Relaxed structures: AlGa5Se6

In a sheet of AlGa5Se6, a fraction x of the Ga atoms was replaced by In. Every composition used one cell of 12 atoms with 5 of these sites, and the atoms and the in-plane lattice relaxed.

A sheet of AlInGa4Se6, relaxed in PBE (GPAW):
12
Lattice="-5.7831 -3.3389 0 5.7831 -3.3389 0 0 0 17.9428" pbc="T T F"
Se -1.883 -5.555 6.52
Se -3.869 -2.269 6.52
Se -0.03 -2.192 6.52
Ga 1.928 -3.339 7.562
Ga -1.928 -3.339 7.695
Ga 0 0 7.805
Ga -1.928 -3.339 10.193
In 1.928 -3.339 10.175
Al 0 0 10.346
Se -1.829 -5.499 11.455
Se -3.848 -2.344 11.455
Se -0.106 -2.173 11.455

A sheet of AlIn3Ga2Se6, relaxed in PBE (GPAW):
12
Lattice="-5.897 -3.4046 0 5.897 -3.4046 0 0 0 18.1322" pbc="T T F"
Se 1.943 -5.609 6.484
Se 0.068 -2.283 6.484
Se 3.886 -2.322 6.484
Ga 1.966 -3.405 7.604
In -1.966 -3.405 7.776
In 0 0 7.899
In 1.966 -3.405 10.26
Ga -1.966 -3.405 10.426
Al 0 0 10.586
Se -1.897 -5.629 11.613
Se -3.927 -2.352 11.613
Se -0.074 -2.233 11.613

A sheet of AlIn4GaSe6, relaxed in PBE (GPAW):
12
Lattice="-5.9614 -3.4418 0 5.9614 -3.4418 0 0 0 18.2269" pbc="T T F"
Se 1.925 -5.65 6.509
Se 3.93 -2.392 6.509
Se 0.106 -2.284 6.509
Ga 1.987 -3.442 7.65
In -1.987 -3.442 7.672
In 0 0 7.957
In 1.987 -3.442 10.316
In -1.987 -3.442 10.466
Al 0 0 10.665
Se 1.891 -5.747 11.72
Se 4.031 -2.372 11.72
Se 0.039 -2.206 11.72

A sheet of AlIn5Se6, relaxed in PBE (GPAW):
12
Lattice="-6.0272 -3.4798 0 6.0272 -3.4798 0 0 0 18.3216" pbc="T T F"
Se -4.084 -2.358 6.496
Se 4.084 -2.358 6.496
Se 0 -2.243 6.496
In -2.009 -3.48 7.699
In 2.009 -3.48 7.699
In 0 0 7.994
In -2.009 -3.48 10.507
In 2.009 -3.48 10.507
Al 0 0 10.713
Se -4.114 -2.375 11.791
Se 4.114 -2.375 11.791
Se 0 -2.209 11.791
